Crystal record: B3N2Sb (P-4m2)

This crystal was built from Al3P2Sb (P-4m2; itself made from AlP by substitution) by replacing Al by B, then replacing P by N.

The geometry is from r2SCAN (our DFT code, 500 eV cutoff) under symmetry constraints. Values from PBEsol (our DFT code) follow a separate relaxation.

Computing times, on virtual CPUs of a shared AMD EPYC server
Method | k-points | One run
r2SCAN (our DFT code) | 11×11×3 | 42 s on 1 CPU
r2SCAN (VASP) | 11×11×3 | not given
PBEsol (our DFT code) | 11×11×3 | 27 s on 1 CPU
SCAN (VASP) | 11×11×3 | not given
HSE06 (our DFT code) | 10×10×3 | 55 s on 4 CPUs
One run is the wall time to compute the 12-atom cell from scratch, at fixed geometry with those k-points, plus any analysis of its bands, orbitals and charges, which differs between methods.

An atom moved by 1.3 Å as the cell relaxed, so its bonds may not be those that it was built with. The cell's proportions changed by 35% as it relaxed. A machine-learned potential finds that this structure, once disturbed, distorts and gains at least 451 meV per atom. The density of states is a broadened average over interpolated bands, and can be 20% or more from the value at the Fermi level itself.

The crystal is tetragonal (P-4m2). Its primitive cell in JSON:
{"lattice_angstrom": [[2.7063, 0.0, 0.0], [0.0, 2.7063, 0.0], [0.0, 0.0, 15.6509]], "species": ["B", "B", "B", "B", "B", "B", "N", "N", "N", "N", "Sb", "Sb"], "fractional": [[0.0, 0.0, 0.7781], [0.5, 0.5, 0.8876], [0.0, 0.0, 0.0], [0.5, 0.5, 0.1124], [0.0, 0.0, 0.2219], [0.5, 0.5, 0.5], [0.0, 0.5, 0.831], [0.5, 0.0, 0.9438], [0.0, 0.5, 0.0562], [0.5, 0.0, 0.169], [0.0, 0.5, 0.3494], [0.5, 0.0, 0.6506]]}

Formation energy (eV/atom): r2SCAN gives −0.040, PBEsol gives −0.120
Volume per atom (Å³): r2SCAN gives 9.55, PBEsol gives 9.41
Density of states within 0.4 eV of E_F (states/eV per atom): r2SCAN gives 0.18, PBEsol gives 0.18
Highest phonon at Γ (cm⁻¹): r2SCAN gives 1132, PBEsol gives 1108

It has no band gap in r2SCAN, and the states at the Fermi level are mainly B p and Sb p. It has none in HSE06 either. Local-orbital LDA in the program SIESTA disagrees on the formation energy, giving −0.442 eV/atom. LDA in the program Quantum ESPRESSO disagrees on the formation energy, giving −0.262 eV/atom.

At 0 K, r2SCAN finds it unstable, with imaginary vibration at the zone centre (down to 179i cm⁻¹).